Relaxed structures: TiP2O7

In TiP2O7, one P atom in 8 was replaced by Si, Ge or As. All runs used one cell of 40 atoms, in which the atoms and the lattice relaxed.

TiP2O7 (Pa-3), relaxed in PBEsol (Quantum ESPRESSO):
{"group": "Pa-3", "cell": {"a": 8.163}, "sites": [["O", "4b", 0, 0, 0.5], ["O", "24d", 0.0586, 0.7121, 0.4152], ["P", "8c", 0.112, 0.612, 0.888], ["Ti", "4a", 0, 0, 0]]}

Si substituting for P in TiP2O7 (Pa-3), 1 in 8, spin-polarized, relaxed in PBEsol (Quantum ESPRESSO):
{"group": "R3", "cell": {"a": 11.598, "c": 14.14}, "sites": [["O", "3a", 0, 0, 0.9987], ["O", "9b", 0.0031, 0.8664, 0.5788], ["O", "9b", 0.0049, 0.6515, 0.5619], ["O", "9b", 0.008, 0.5044, 0.9906], ["O", "9b", 0.0089, 0.3163, 0.7727], ["O", "9b", 0.0385, 0.599, 0.383], ["O", "9b", 0.0604, 0.1419, 0.854], ["O", "9b", 0.1033, 0.358, 0.9565], ["O", "9b", 0.1375, 0.0034, 0.4201], ["O", "9b", 0.1523, 0.0824, 0.1489], ["P", "3a", 0, 0, 0.8894], ["P", "9b", 0.0191, 0.2601, 0.3703], ["P", "9b", 0.0922, 0.6844, 0.2952], ["Si", "3a", 0, 0, 0.1139], ["Ti", "3a", 0, 0, 0.4991], ["Ti", "9b", 0.1684, 0.8315, 0.8342]]}

Ge substituting for P in TiP2O7 (Pa-3), 1 in 8, spin-polarized, relaxed in PBEsol (Quantum ESPRESSO):
{"group": "R3", "cell": {"a": 11.588, "c": 14.271}, "sites": [["Ge", "3a", 0, 0, 0.1187], ["O", "3a", 0, 0, 0.9965], ["O", "9b", 0.002, 0.8659, 0.5759], ["O", "9b", 0.0071, 0.694, 0.9024], ["O", "9b", 0.011, 0.5033, 0.9826], ["O", "9b", 0.0121, 0.3193, 0.7685], ["O", "9b", 0.0413, 0.1397, 0.8553], ["O", "9b", 0.0545, 0.7788, 0.7219], ["O", "9b", 0.1067, 0.3583, 0.9561], ["O", "9b", 0.1366, 0.0001, 0.4188], ["O", "9b", 0.1631, 0.1025, 0.1515], ["P", "3a", 0, 0, 0.8889], ["P", "9b", 0.0186, 0.2607, 0.3681], ["P", "9b", 0.0949, 0.6854, 0.2958], ["Ti", "3a", 0, 0, 0.4966], ["Ti", "9b", 0.0068, 0.5054, 0.5027]]}

As substituting for P in TiP2O7 (Pa-3), 1 in 8, relaxed in PBEsol (Quantum ESPRESSO):
40
Lattice="8.1746 0.0042 -0.0252 0.0041 8.1687 0.019 -0.0251 0.0189 8.1854" pbc="T T T"
O 3.995 0.074 0.104
O 8.054 4.295 0.067
O 7.745 1.856 0.502
O 5.766 3.409 0.46
O 6.425 7.537 0.508
O 4.552 5.851 0.627
P 7.213 3.222 0.88
P 4.984 7.278 0.913
O 3.37 3.575 1.711
O 0.731 8.015 1.742
O 7.409 3.465 2.366
O 4.78 7.658 2.367
O 0.333 5.639 3.142
P 3.177 3.191 3.168
As 0.938 7.206 3.2
O 3.616 1.763 3.445
O 1.748 3.416 3.622
O 2.53 7.282 3.742
O 4.044 4.236 3.993
Ti -0.01 3.997 4.096
Ti 4.189 8.173 4.102
O 5.911 0.802 4.356
O 0.037 7.896 4.545
O 6.422 4.546 4.633
O 7.918 2.236 4.767
O 4.836 6.479 4.796
P 7.267 0.891 5.027
P 5.017 4.986 4.998
O 3.58 0.471 5.849
O 0.616 4.624 5.85
O 4.646 4.57 6.408
O 7.174 0.583 6.51
P 3.15 0.941 7.226
P 0.828 5.083 7.284
O 1.67 0.7 7.481
O 3.514 2.396 7.46
O 0.437 6.542 7.477
O 2.251 4.819 7.748
Ti 8.111 0.103 8.107
Ti 4.003 4.115 8.164
